Crystal record: Sr6V3FeO14 (Amm2)

The starting structure is that of Sr6Mn3FeO14 (Amm2), with Mn replaced by V.

Method
VASP relaxed the atoms and the lattice in PBE+U, with PBE PAW potentials (O, V_pv, Fe_pv, Sr_sv), a 520 eV cutoff, Gaussian smearing of 0.05 eV, U = 3.25 eV on V d, U = 5.3 eV on Fe d and 4×4×4 k-points along the computed cell's own vectors. r2SCAN was run once at that geometry, with no U, from the same starting spins. The spins are collinear and spin–orbit coupling is left out, so no moment has an orbital part. An atom's moment is the part within a sphere round it, so the atoms' moments needn't add up to the cell's. In a test, such moments on V to Ni lay typically 0.2 to 0.4 μB from measured ordered moments. In a test, a search of spin orders like the one below ended with antiparallel spins for three in four known antiferromagnets, and with parallel ones for seven in eight ferromagnets.

Computing times, on virtual CPUs of a shared server
Method | k-points | Work | Runs | Total CPU time
PBE+U (VASP) | 4×4×4 | 1 cell of 24 atoms, relaxed | 10 | 7.6 h
r2SCAN (VASP) | 4×4×4 | 1 cell of 24 atoms, fixed geometry | 1 | 2.7 h
A total includes any relaxation, mostly from another method's geometry, and further runs for band edges, spin states, other properties or references, whose cells and meshes can differ.

The PBE+U formation energy is against the pure elements, each relaxed by the same method but with no U on V or Fe. It includes the fitted corrections of Wang et al. (2021) that the Materials Project uses: −0.687 eV for each O, −1.700 eV for each V and −2.256 eV for each Fe. In a test on known compounds, such values lay typically 0.05 eV per atom from measured enthalpies, and over 0.18 in one case of ten. It doesn't show whether the crystal is stable against other compounds.

Structure
The crystal is orthorhombic, Amm2 (No. 38), with a = 5.560 Å, b = 5.535 Å, c = 20.378 Å. These and the sites are of the conventional cell, and the computed one has 24 atoms.

Element | Site | Position | Spin moment in PBE+U (μB) | Spin moment in r2SCAN (μB)
O | 2a | 0, 0, 0.8084 | 0.01 | 0.01
O | 2b | 1/2, 0, 0.3039 | 0.14 | 0.18
O | 2b | 1/2, 0, 0.6910 | −0.02 | −0.01
O | 2a | 0, 0, 0.1948 | 0.00 | 0.01
O | 2b | 1/2, 0, 0.5035 | 0.03 | 0.03
O | 2a | 0, 0, 0.9974 | 0.00 | −0.01
O | 8f | 0.2423, 0.2580, 0.4042 | 0.07 | 0.10
O | 8f | 0.2476, 0.2457, 0.0959 | 0.00 | −0.01
V | 2a | 0, 0, 0.9041 | 0.11 | 0.11
V | 2a | 0, 0, 0.0987 | 0.98 | 0.93
V | 2b | 1/2, 0, 0.5962 | 0.99 | 0.93
Fe | 2b | 1/2, 0, 0.4010 | 4.26 | 4.06
Sr | 2a | 0, 0, 0.5006 | 0.00 | 0.00
Sr | 2b | 1/2, 0, 0.0007 | 0.00 | 0.00
Sr | 2b | 1/2, 0, 0.8162 | 0.00 | 0.00
Sr | 2a | 0, 0, 0.3161 | 0.00 | 0.00
Sr | 2a | 0, 0, 0.6832 | 0.00 | 0.00
Sr | 2b | 1/2, 0, 0.1835 | 0.01 | 0.01

Results
Net spin moment of the 24-atom cell: PBE+U gives 7.00 μB, r2SCAN gives 6.86 μB
Formation energy: PBE+U gives −2.871 eV/atom
Volume: PBE+U gives 13.06 Å³ per atom

In PBE+U the state given has parallel spins, and a gap at the computed k-points. Its spins started with sizes of 3 μB on V and 5 μB on Fe. The crystal was first relaxed from a start with parallel spins, and two other patterns of signs were then tried at that geometry. The first state is the one given. The nearest other had antiparallel spins that don't cancel, with a net moment of 3.00 μB for this cell, and lay within 1 meV per atom of Fe or V of it, above or below. So small a difference leaves the true order open. The relaxation kept the symmetry of the atoms and their starting spins. Any distortions of under 0.02 Å were then averaged out.